Crystal record: CsRbCd2As2 (P4mm)

The starting structure is a calculated one from the Open Quantum Materials Database.

How was it computed?
Structure relaxed by r2SCAN in the program VASP. Also run on that structure: the hybrid HSE06 (VASP).

Computing times, on virtual CPUs of a shared Intel Xeon server
Method | k-points | One run
r2SCAN (VASP) | 8×8×5 | 4.4 min on 1 CPU
r2SCAN+rVV10 (VASP) | 8×8×5 | 5.1 min on 1 CPU
MGGAC (VASP) | 8×8×5 | 3.7 min on 1 CPU
PBEsol0 (VASP) | 5×5×3 | 3 min on 16 CPUs
HSE06 (VASP) | 8×8×6 | 16 min on 16 CPUs
One run is the wall time to compute the 6-atom cell from scratch, at fixed geometry with those k-points, plus any analysis of its bands, orbitals and charges, which differs between methods. HSE06 (VASP) takes its exact exchange from every second k-point along each axis.

For the thermal conductivity, force constants were fitted to randomly displaced supercells, with k-meshes of their own, for the phonons' Boltzmann equation with three-phonon, four-phonon and isotope scattering. The crystal is perfect, ordered and at its 0 K volume, and conduction and scattering by electrons are left out. With r2SCAN or PBEsol, half of about 90 measured crystals came within a fifth and nine in ten within a factor of 2, not counting the softest and most anharmonic, for which no value is given. Heat that tunnels between modes is added, by Wigner's formula. Where no program gave Born charges under r2SCAN, PBEsol's were used, which in eleven tests changed a value by up to 4%. A random alloy can conduct several times less than an ordered one, and tens of times less if its masses differ widely. A learned potential lacks long-range dipole forces, and is typically 10 to 25% from DFT.

Where are the atoms?
The crystal is tetragonal (P4mm). Its primitive cell in extended XYZ format, in Å:
6
Lattice="4.6574 0 0 0 4.6574 0 0 0 8.5699" pbc="T T T"
As 0 0 3.897
As 2.329 2.329 7.079
Rb 2.329 2.329 2.617
Cd 2.329 0 5.501
Cd 0 2.329 5.501
Cs 0 0 0.006

What does the calculation predict?
Band gap (eV): r2SCAN gives 0.60, HSE06 gives 0.86
Formation energy (eV/atom): r2SCAN gives −0.540
Volume per atom (Å³): r2SCAN gives 30.98
Mean lattice thermal conductivity at 300 K (W/(m K)): r2SCAN gives 1.53

In r2SCAN the gap is indirect; the valence edge is mainly As p. LDA in the program GPAW disagrees on the band gap, giving 0.00 eV. The hybrid PBEsol0 in the program VASP disagrees on the band gap, giving 1.32 eV. G0W0@PBEsol in the program VASP has no result, as it needs a gap in the underlying bands, and they have none. evGW0@PBEsol in the program VASP has no result, as it needs a gap in the underlying bands, and they have none.

What is known of its stability?
At 0 K, r2SCAN finds no imaginary vibration at the zone centre.